Relaxed structures: YN

In YN, a fraction x of the Y atoms was replaced by Al. Every composition used one cell of 8 atoms with 4 of these sites, and the atoms and the lattice relaxed.

YN (Fm-3m), relaxed in HSE06 (VASP):
{"group": "Fm-3m", "cell": {"a": 4.878}, "sites": [["N", "4b", 0, 0, 0.5], ["Y", "4a", 0, 0, 0]]}

Y3AlN4 (Pm-3m), unstable to distortion according to a learned potential, relaxed in HSE06 (VASP):
{"group": "Pm-3m", "cell": {"a": 4.743}, "sites": [["Al", "1a", 0, 0, 0], ["N", "1b", 0.5, 0.5, 0.5], ["N", "3d", 0, 0, 0.5], ["Y", "3c", 0, 0.5, 0.5]]}

Y3AlN4 (Pm-3m), unstable to distortion according to a learned potential, relaxed in r2SCAN (VASP):
{"group": "Pm-3m", "cell": {"a": 4.763}, "sites": [["Al", "1a", 0, 0, 0], ["N", "1b", 0.5, 0.5, 0.5], ["N", "3d", 0, 0, 0.5], ["Y", "3c", 0, 0.5, 0.5]]}

YAlN2 (P4/mmm), relaxed in HSE06 (VASP):
{"group": "P4/mmm", "cell": {"a": 3.241, "c": 4.543}, "sites": [["Al", "1a", 0, 0, 0], ["N", "1b", 0, 0, 0.5], ["N", "1c", 0.5, 0.5, 0], ["Y", "1d", 0.5, 0.5, 0.5]]}

YAlN2 (P4/mmm), relaxed in r2SCAN (VASP):
{"group": "P4/mmm", "cell": {"a": 3.253, "c": 4.564}, "sites": [["Al", "1a", 0, 0, 0], ["N", "1b", 0, 0, 0.5], ["N", "1c", 0.5, 0.5, 0], ["Y", "1d", 0.5, 0.5, 0.5]]}

YAl3N4 (Pm-3m), unstable to distortion according to a learned potential, relaxed in HSE06 (VASP):
{"group": "Pm-3m", "cell": {"a": 4.343}, "sites": [["Al", "3d", 0, 0, 0.5], ["N", "1a", 0, 0, 0], ["N", "3c", 0, 0.5, 0.5], ["Y", "1b", 0.5, 0.5, 0.5]]}
